Relaxed structures: WRe3B8

One point defect at a time was put into WRe3B8: B vacancy (site 4 of 4); Re vacancy (site 1 of 2); Re vacancy (site 2 of 2). The perfect cell has 24 atoms. Its lattice was held, and the atoms relaxed.

WRe3B8 (Cm), relaxed in PBEsol (VASP):
{"group": "Cm", "cell": {"a": 5.794, "b": 15.069, "c": 2.894, "beta": 119.97}, "sites": [["B", "4b", 0.1663, 0.3511, 0.6664], ["B", "4b", 0.1669, 0.1485, 0.667], ["B", "4b", 0.3322, 0.3982, 0.3321], ["B", "4b", 0.3346, 0.1034, 0.3345], ["Re", "2a", 0.1677, 0.5, 0.6678], ["Re", "4b", 0.3333, 0.2506, 0.3333], ["W", "2a", 0.1655, 0, 0.6656]]}

A neutral B vacancy (site 4 of 4) in WRe3B8 (Cm), 24-atom cell, relaxed in PBEsol (VASP):
23
Lattice="-5.7882 0 0 2.8941 0 5.0193 1.4471 7.5345 2.5096" pbc="T T T"
B -4.34 1.534 0.85
B -1.449 1.54 0.852
Re 0 0.001 1.664
B -2.897 2.232 1.679
B -0.001 2.248 1.675
B -0.003 1.57 3.331
B -2.895 5.976 3.34
B 0.002 6 3.336
Re -2.898 3.73 3.369
Re 0.001 3.784 3.352
Re -1.448 7.494 4.133
W 1.452 0.006 4.165
B -1.406 2.269 4.217
B 1.399 2.277 4.22
B -1.445 5.277 4.189
B 1.443 5.28 4.186
B -1.443 5.986 5.834
Re -1.435 3.745 5.861
Re 1.434 3.763 5.868
B 1.448 5.985 5.853
B -0.006 5.297 6.688
B 2.902 5.326 6.678
W 0.009 7.533 6.688

A neutral Re vacancy (site 1 of 2) in WRe3B8 (Cm), 24-atom cell, relaxed in PBEsol (VASP):
23
Lattice="-5.7882 0 0 2.8941 0 5.0193 1.4471 7.5345 2.5096" pbc="T T T"
B -4.348 1.528 0.841
B -1.448 1.543 0.846
B -2.929 2.239 1.65
Re -2.913 0.005 1.68
Re 0.018 0.007 1.658
B 0.03 2.234 1.661
B -2.892 1.591 3.336
B -0.003 1.57 3.336
Re -2.866 3.777 3.331
Re -0.015 3.775 3.34
B -0.005 5.993 3.35
B -2.887 5.966 3.352
W -1.466 0.004 4.197
B -1.439 2.232 4.209
B 1.445 2.268 4.183
B -1.435 5.294 4.231
B 1.446 5.266 4.186
Re 1.443 3.755 5.874
B -1.453 5.981 5.856
B 1.446 5.965 5.856
B -0.023 5.3 6.665
B 2.912 5.309 6.68
W 2.913 7.52 6.683

A neutral Re vacancy (site 2 of 2) in WRe3B8 (Cm), 24-atom cell, relaxed in PBEsol (VASP):
23
Lattice="-5.7882 0 0 2.8941 0 5.0193 1.4471 7.5345 2.5096" pbc="T T T"
B -4.322 1.546 0.865
B -1.469 1.56 0.855
Re 0 0 1.642
B -0.001 2.239 1.674
B -2.888 2.266 1.673
B 0.001 1.53 3.331
B -2.901 1.591 3.323
Re -2.876 3.778 3.339
Re -0.015 3.774 3.354
B -2.874 5.988 3.375
B -0.022 5.975 3.364
W -1.495 0 4.191
W 1.49 0 4.185
B -1.441 2.212 4.185
B 1.443 2.245 4.184
B -1.441 5.268 4.182
B 1.446 5.296 4.183
Re -1.429 3.757 5.849
B -1.454 5.944 5.833
B 1.448 6.004 5.841
Re 1.433 3.76 5.863
B 0.006 5.322 6.695
B 2.89 5.289 6.693
